Relaxed structures: Pd6Ag5Bi

Films of Pd6Ag5Bi with (010) faces were cut to different thicknesses. Each has the bulk's composition, and bare surfaces. Indices refer to the conventional cell of the ordered crystal (Cmmm). On the tetragonal axes of the simpler crystal in which Ag and Bi aren't told apart, (010) is of the type {110}. The in-plane lattice was held at the bulk's, and all atoms relaxed.

Pd6Ag5Bi (Cmmm), relaxed in PBEsol:
{"group": "Cmmm", "cell": {"a": 4.194, "b": 12.492, "c": 7.388}, "sites": [["Ag", "2b", 0, 0.5, 0], ["Ag", "4i", 0, 0.167, 0], ["Ag", "4j", 0, 0.175, 0.5], ["Bi", "2c", 0, 0.5, 0.5], ["Pd", "4k", 0, 0, 0.2514], ["Pd", "8n", 0, 0.3342, 0.2468]]}

Pd6Ag5Bi (Cmmm), relaxed in r2SCAN+rVV10:
{"group": "Cmmm", "cell": {"a": 4.234, "b": 12.616, "c": 7.343}, "sites": [["Ag", "2b", 0, 0.5, 0], ["Ag", "4i", 0, 0.1673, 0], ["Ag", "4j", 0, 0.1754, 0.5], ["Bi", "2c", 0, 0.5, 0.5], ["Pd", "4k", 0, 0, 0.2521], ["Pd", "8n", 0, 0.3347, 0.2469]]}

The (010) surface of Pd6Ag5Bi (Cmmm), 6.2 Å film, relaxed in r2SCAN:
12
Lattice="7.365 0 0 0 4.2657 0 0 0 17.3728" pbc="T T F"
Ag 3.683 2.133 6.298
Ag 0 2.133 6.61
Pd 1.872 0 6.677
Pd 5.493 0 6.677
Ag 0 0 8.686
Bi 3.683 0 8.686
Pd 1.907 2.133 8.686
Pd 5.458 2.133 8.686
Pd 1.872 0 10.696
Pd 5.493 0 10.696
Ag 0 2.133 10.762
Ag 3.683 2.133 11.075

The (010) surface of Pd6Ag5Bi (Cmmm), 6.2 Å film, relaxed in PBEsol:
12
Lattice="7.3873 0 0 0 4.1943 0 0 0 17.3728" pbc="T T F"
Ag 3.694 2.097 6.361
Ag 0 2.097 6.641
Pd 1.869 0 6.705
Pd 5.518 0 6.705
Ag 0 0 8.686
Bi 3.694 0 8.686
Pd 1.896 2.097 8.686
Pd 5.491 2.097 8.686
Pd 1.869 0 10.667
Pd 5.518 0 10.667
Ag 0 2.097 10.732
Ag 3.694 2.097 11.012

The (010) surface of Pd6Ag5Bi (Cmmm), 6.2 Å film, relaxed in r2SCAN+rVV10:
12
Lattice="7.3433 0 0 0 4.2345 0 0 0 17.3728" pbc="T T F"
Ag 3.672 2.117 6.31
Ag 0 2.117 6.614
Pd 1.864 0 6.681
Pd 5.479 0 6.681
Ag 0 0 8.686
Bi 3.672 0 8.686
Pd 1.897 2.117 8.686
Pd 5.447 2.117 8.686
Pd 1.864 0 10.692
Pd 5.479 0 10.692
Ag 0 2.117 10.758
Ag 3.672 2.117 11.063

The (010) surface of Pd6Ag5Bi (Cmmm), 12.5 Å film, relaxed in r2SCAN:
24
Lattice="7.365 0 0 0 4.2657 0 0 0 23.6182" pbc="T T F"
Ag 3.683 2.133 6.254
Ag 0 2.133 6.533
Pd 1.884 0 6.65
Pd 5.481 0 6.65
Ag 0 0 8.646
Pd 1.882 2.133 8.595
Pd 5.483 2.133 8.595
Bi 3.683 0 8.672
Pd 1.815 0 10.748
Pd 5.55 0 10.748
Ag 0 2.133 10.733
Ag 3.683 2.133 10.858
Ag 3.683 0 12.761
Ag 0 0 12.886
Pd 1.815 2.133 12.87
Pd 5.55 2.133 12.87
Bi 3.683 2.133 14.946
Pd 1.882 0 15.023
Pd 5.483 0 15.023
Ag 0 2.133 14.972
Pd 1.884 2.133 16.968
Pd 5.481 2.133 16.968
Ag 0 0 17.085
Ag 3.683 0 17.365

The (010) surface of Pd6Ag5Bi (Cmmm), 12.5 Å film, relaxed in PBEsol:
24
Lattice="7.3873 0 0 0 4.1943 0 0 0 23.6182" pbc="T T F"
Ag 3.694 2.097 6.366
Ag 0 2.097 6.624
Pd 1.874 0 6.729
Pd 5.514 0 6.729
Ag 0 0 8.704
Bi 3.694 0 8.714
Pd 1.875 2.097 8.656
Pd 5.512 2.097 8.656
Pd 1.822 0 10.771
Pd 5.565 0 10.771
Ag 0 2.097 10.755
Ag 3.694 2.097 10.866
Ag 3.694 0 12.752
Pd 1.822 2.097 12.847
Pd 5.565 2.097 12.847
Ag 0 0 12.863
Ag 0 2.097 14.915
Bi 3.694 2.097 14.904
Pd 1.875 0 14.962
Pd 5.512 0 14.962
Pd 1.874 2.097 16.889
Pd 5.514 2.097 16.889
Ag 0 0 16.995
Ag 3.694 0 17.252

The (010) surface of Pd6Ag5Bi (Cmmm), 12.5 Å film, relaxed in r2SCAN+rVV10:
24
Lattice="7.3433 0 0 0 4.2345 0 0 0 23.6182" pbc="T T F"
Ag 3.672 2.117 6.287
Ag 0 2.117 6.56
Pd 1.872 0 6.674
Pd 5.471 0 6.674
Pd 1.872 2.117 8.619
Pd 5.471 2.117 8.619
Ag 0 0 8.668
Bi 3.672 0 8.687
Ag 0 2.117 10.742
Pd 1.81 0 10.756
Pd 5.533 0 10.756
Ag 3.672 2.117 10.86
Ag 3.672 0 12.758
Ag 0 0 12.876
Pd 1.81 2.117 12.862
Pd 5.533 2.117 12.862
Bi 3.672 2.117 14.931
Pd 1.872 0 14.999
Pd 5.471 0 14.999
Ag 0 2.117 14.95
Pd 1.872 2.117 16.944
Pd 5.471 2.117 16.944
Ag 0 0 17.058
Ag 3.672 0 17.331

The (010) surface of Pd6Ag5Bi (Cmmm), 18.7 Å film, relaxed in r2SCAN:
36
Lattice="7.365 0 0 0 4.2657 0 0 0 29.8635" pbc="T T F"
Ag 3.683 2.133 6.195
Ag 0 2.133 6.482
Pd 1.886 0 6.588
Pd 5.479 0 6.588
Pd 1.883 2.133 8.546
Pd 5.482 2.133 8.546
Ag 0 0 8.586
Bi 3.683 0 8.61
Pd 1.817 0 10.687
Pd 5.548 0 10.687
Ag 0 2.133 10.683
Ag 3.683 2.133 10.809
Ag 3.683 0 12.706
Ag 0 0 12.809
Pd 1.819 2.133 12.83
Pd 5.546 2.133 12.83
Pd 1.858 0 14.932
Pd 5.507 0 14.932
Ag 0 2.133 14.932
Bi 3.683 2.133 14.932
Pd 1.819 2.133 17.033
Pd 5.546 2.133 17.033
Ag 0 0 17.055
Ag 3.683 0 17.157
Ag 3.683 2.133 19.055
Pd 1.817 0 19.176
Pd 5.548 0 19.176
Ag 0 2.133 19.18
Ag 0 0 21.278
Bi 3.683 0 21.253
Pd 1.883 2.133 21.318
Pd 5.482 2.133 21.318
Pd 1.886 0 23.275
Pd 5.479 0 23.275
Ag 0 2.133 23.382
Ag 3.683 2.133 23.668

The (010) surface of Pd6Ag5Bi (Cmmm), 18.7 Å film, relaxed in PBEsol:
36
Lattice="7.3873 0 0 0 4.1943 0 0 0 29.8635" pbc="T T F"
Ag 3.694 2.097 6.361
Ag 0 2.097 6.625
Pd 1.877 0 6.721
Pd 5.51 0 6.721
Ag 0 0 8.698
Bi 3.694 0 8.708
Pd 1.876 2.097 8.66
Pd 5.511 2.097 8.66
Pd 1.823 0 10.767
Pd 5.564 0 10.767
Ag 0 2.097 10.756
Ag 3.694 2.097 10.87
Ag 0 0 12.847
Ag 3.694 0 12.752
Pd 1.822 2.097 12.857
Pd 5.565 2.097 12.857
Pd 1.855 0 14.932
Pd 5.533 0 14.932
Ag 0 2.097 14.932
Bi 3.694 2.097 14.932
Ag 0 0 17.017
Pd 1.822 2.097 17.007
Pd 5.565 2.097 17.007
Ag 3.694 0 17.112
Ag 3.694 2.097 18.993
Pd 1.823 0 19.097
Pd 5.564 0 19.097
Ag 0 2.097 19.108
Ag 0 0 21.166
Bi 3.694 0 21.155
Pd 1.876 2.097 21.204
Pd 5.511 2.097 21.204
Pd 1.877 0 23.142
Pd 5.51 0 23.142
Ag 0 2.097 23.238
Ag 3.694 2.097 23.502

The (010) surface of Pd6Ag5Bi (Cmmm), 18.7 Å film, relaxed in r2SCAN+rVV10:
36
Lattice="7.3433 0 0 0 4.2345 0 0 0 29.8635" pbc="T T F"
Ag 3.672 2.117 6.254
Ag 0 2.117 6.531
Pd 1.874 0 6.636
Pd 5.469 0 6.636
Ag 0 0 8.631
Bi 3.672 0 8.65
Pd 1.873 2.117 8.592
Pd 5.47 2.117 8.592
Pd 1.812 0 10.719
Pd 5.531 0 10.719
Ag 0 2.117 10.714
Ag 3.672 2.117 10.834
Ag 3.672 0 12.726
Ag 0 0 12.824
Pd 1.812 2.117 12.842
Pd 5.531 2.117 12.842
Pd 1.849 0 14.932
Pd 5.494 0 14.932
Ag 0 2.117 14.932
Bi 3.672 2.117 14.932
Ag 0 0 17.04
Pd 1.812 2.117 17.021
Pd 5.531 2.117 17.021
Ag 3.672 0 17.138
Ag 3.672 2.117 19.029
Pd 1.812 0 19.145
Pd 5.531 0 19.145
Ag 0 2.117 19.149
Ag 0 0 21.233
Bi 3.672 0 21.214
Pd 1.873 2.117 21.272
Pd 5.47 2.117 21.272
Pd 1.874 0 23.228
Pd 5.469 0 23.228
Ag 0 2.117 23.333
Ag 3.672 2.117 23.61
